Cubic IrCoGe2 from first principles

The starting structure is that of IrCoAl2 (Fm-3m), with Al replaced by Ge.

Our DFT code relaxed the cell in r2SCAN, with our DFT code's soft PAW datasets, plane waves to 500 eV, Gaussian smearing of 0.1 eV. That geometry also served for optB86b-vdW+SOC (VASP). A copy was also relaxed with PBEsol (our DFT code).

Computing times, on virtual CPUs of a shared AMD EPYC server
Method | k-points | One run
r2SCAN (our DFT code) | 11×11×11 | 34 s on 1 CPU
r2SCAN (GPAW) | 11×11×11 | not given
PBEsol (our DFT code) | 11×11×11 | 22 s on 1 CPU
optB86b-vdW+SOC (VASP) | 11×11×11 | not given
SCAN+rVV10 (VASP) | 11×11×11 | not given
r2SCAN (our DFT code, second run) | 11×11×11 | 16 s on 1 CPU
HSE06 (our DFT code) | 10×10×10 | 33 s on 8 CPUs
PBEsol+DMFT (w2dynamics) | 10×10×10 | not given
One run is the wall time to compute the 4-atom cell from scratch, at fixed geometry with those k-points, plus any analysis of its bands, orbitals and charges, which differs between methods. DMFT's k-points and times are for primitive cells, which can have fewer atoms, and one run covers its bands and all the iterations of its loop.

r2SCAN tends to overstate a metal's moments. The density of states is a broadened average over interpolated bands, and can be 20% or more from the value at the Fermi level itself. Bulk IrCoGe2 was computed with parallel spins. At its relaxed geometry under PBEsol, the lower of two antiparallel starts ends about 15 meV per magnetic atom higher, and no other order was tried. That test may not hold for r2SCAN, which finds much larger moments.

data_IrCoGe2
_symmetry_space_group_name_H-M 'Fm-3m'
_symmetry_Int_Tables_number 225
_cell_length_a 6.028
_cell_length_b 6.028
_cell_length_c 6.028
_cell_angle_alpha 90
_cell_angle_beta 90
_cell_angle_gamma 90
loop_
_atom_site_label
_atom_site_fract_x
_atom_site_fract_y
_atom_site_fract_z
Co1 0 0 0
Ge1 0.25 0.25 0.25
Ir1 0 0 0.5

Property | Method and value
Formation energy (eV/atom) | r2SCAN gives 0.032, PBEsol gives −0.059
Spin moment per atom (μB) | r2SCAN gives 0.44, PBEsol gives 0.37, optB86b-vdW+SOC gives 0.36
Volume per atom (Å³) | r2SCAN gives 13.69, PBEsol gives 13.41
Bulk modulus (GPa) | PBEsol gives 199
Density of states at E_F (states/eV per atom) | r2SCAN gives 0.29, PBEsol gives 0.65, optB86b-vdW+SOC gives 0.70

It has no band gap in r2SCAN. It has none in HSE06 either. Dynamical mean-field theory (PBEsol+DMFT in w2dynamics; U = 7.3 eV and J = 0.88 eV on Co d) describes the paramagnet at 600 K. Such results depend on U and J. The paramagnet is a metal whose quasiparticles are damped, so its mass enhancement is rough. It has a mass enhancement of 2.3 and unscreened d moments of up to 0.9 μB.

At 0 K, PBEsol finds no imaginary vibration at the zone centre. In r2SCAN it is unstable against its elements.